Relaxed structures: LaCu4In

In LaCu4In, every Cu atom was replaced by Ni, Ag or Au. Each began in the structure of LaCu4In, and the atoms and the lattice relaxed within its symmetry.

LaCu4In (F-43m), relaxed in SOGGA (VASP):
{"group": "F-43m", "cell": {"a": 7.268}, "sites": [["Cu", "16e", 0.1236, 0.1236, 0.6236], ["In", "4c", 0.25, 0.25, 0.25], ["La", "4a", 0, 0, 0]]}

LaCu4In (F-43m), relaxed in LDA (CP2K):
{"group": "F-43m", "cell": {"a": 7.249}, "sites": [["Cu", "16e", 0.1235, 0.1235, 0.6235], ["In", "4c", 0.25, 0.25, 0.25], ["La", "4a", 0, 0, 0]]}

LaNi4In (F-43m), relaxed in PBEsol (our DFT code):
{"group": "F-43m", "cell": {"a": 7.086}, "sites": [["In", "4c", 0.25, 0.25, 0.25], ["La", "4a", 0, 0, 0], ["Ni", "16e", 0.1234, 0.1234, 0.6234]]}

LaNi4In (F-43m), relaxed in HSE06 (our DFT code):
{"group": "F-43m", "cell": {"a": 7.143}, "sites": [["In", "4d", 0.25, 0.25, 0.75], ["La", "4a", 0, 0, 0], ["Ni", "16e", 0.1231, 0.1231, 0.3769]]}

LaAg4In (F-43m), relaxed in PBEsol (our DFT code):
{"group": "F-43m", "cell": {"a": 7.879}, "sites": [["Ag", "16e", 0.1245, 0.1245, 0.6245], ["In", "4c", 0.25, 0.25, 0.25], ["La", "4a", 0, 0, 0]]}

LaAg4In (F-43m), relaxed in HSE06 (our DFT code):
{"group": "F-43m", "cell": {"a": 8.009}, "sites": [["Ag", "16e", 0.1246, 0.1246, 0.6246], ["In", "4c", 0.25, 0.25, 0.25], ["La", "4a", 0, 0, 0]]}

LaAg4In (F-43m), relaxed in LDA (CP2K):
{"group": "F-43m", "cell": {"a": 7.827}, "sites": [["Ag", "16e", 0.1245, 0.1245, 0.6245], ["In", "4c", 0.25, 0.25, 0.25], ["La", "4a", 0, 0, 0]]}

LaAu4In (F-43m), unstable to distortion according to a learned potential, relaxed in SOGGA (VASP):
{"group": "F-43m", "cell": {"a": 7.861}, "sites": [["Au", "16e", 0.1246, 0.1246, 0.6246], ["In", "4c", 0.25, 0.25, 0.25], ["La", "4a", 0, 0, 0]]}

LaAu4In (F-43m), held on the lattice of LaCu4In, relaxed in r2SCAN (our DFT code):
{"group": "F-43m", "cell": {"a": 7.362}, "sites": [["Au", "16e", 0.1246, 0.1246, 0.6246], ["In", "4c", 0.25, 0.25, 0.25], ["La", "4a", 0, 0, 0]]}

LaAu4In (F-43m), held on the lattice of LaCu4In, relaxed in PBEsol (our DFT code):
{"group": "F-43m", "cell": {"a": 7.296}, "sites": [["Au", "16e", 0.1246, 0.1246, 0.6246], ["In", "4c", 0.25, 0.25, 0.25], ["La", "4a", 0, 0, 0]]}

LaAu4In (F-43m), held on the lattice of LaCu4In, relaxed in HSE06 (our DFT code):
{"group": "F-43m", "cell": {"a": 7.429}, "sites": [["Au", "16e", 0.1246, 0.1246, 0.3754], ["In", "4d", 0.25, 0.25, 0.75], ["La", "4a", 0, 0, 0]]}
